CdNiO2 (P3m1)

This crystal was built from CdZnO2 (P3m1; itself made from ZnO by substitution) by replacing Zn by Ni.

Quantum ESPRESSO relaxed the cell in LDA, with GBRV 1.5 ultrasoft LDA pseudopotentials, cutoffs of 45 Ry for the orbitals and 360 Ry for the density, and Gaussian smearing of 0.1 eV. A copy was also relaxed with the machine-learned potential MACE-MPA-0 and r2SCAN (our DFT code).

Computing times, on virtual CPUs of a shared Intel Xeon (Granite Rapids) server
Method | k-points | One run
LDA (Quantum ESPRESSO) | 13×13×7 | not given
r2SCAN (our DFT code) | 13×13×7 | 91 s on 2 CPUs
HSE06 (our DFT code) | 7×7×4 | 1.9 min on 2 CPUs
MACE-MPA-0 | n/a | under 1 s on 1 CPU
One run is the wall time to compute the 4-atom cell from scratch, at fixed geometry with those k-points, plus any analysis of its bands, orbitals and charges, which differs between methods.

The density of states is a broadened average over interpolated bands, and can be 20% or more from the value at the Fermi level itself. The Fermi velocity is from interpolated bands, which at times puts it 10 to 20% too low. The spins were started parallel, and another order may lie lower.

data_CdNiO2
_symmetry_space_group_name_H-M 'P3m1'
_symmetry_Int_Tables_number 156
_cell_length_a 3.259
_cell_length_b 3.259
_cell_length_c 5.553
_cell_angle_alpha 90
_cell_angle_beta 90
_cell_angle_gamma 120
loop_
_atom_site_label
_atom_site_fract_x
_atom_site_fract_y
_atom_site_fract_z
O1 0.3333 0.6667 0.8336
O2 0 0 0.4124
Ni1 0.3333 0.6667 0.4974
Cd1 0 0 0.0173

Formation energy (eV/atom): LDA gives −0.821, r2SCAN gives −0.905
Spin moment per atom (μB): LDA gives 0.49, r2SCAN gives 0.51
Volume per atom (Å³): LDA gives 12.77, MACE-MPA-0 gives 14.49, r2SCAN gives 13.57
Bulk modulus (GPa): MACE-MPA-0 gives 96
Density of states at E_F (states/eV per atom): LDA gives 0.61, r2SCAN gives 0.42
Mean Fermi velocity (10⁵ m/s): LDA gives 1.7, r2SCAN gives 2.1

It has no band gap in LDA, and the states at the Fermi level are mainly Ni d. In VASP, LDA gives a density of states at E_F of 0.68 states/eV per atom.

At 0 K, MACE-MPA-0 finds no imaginary vibration in a supercell of 32 atoms.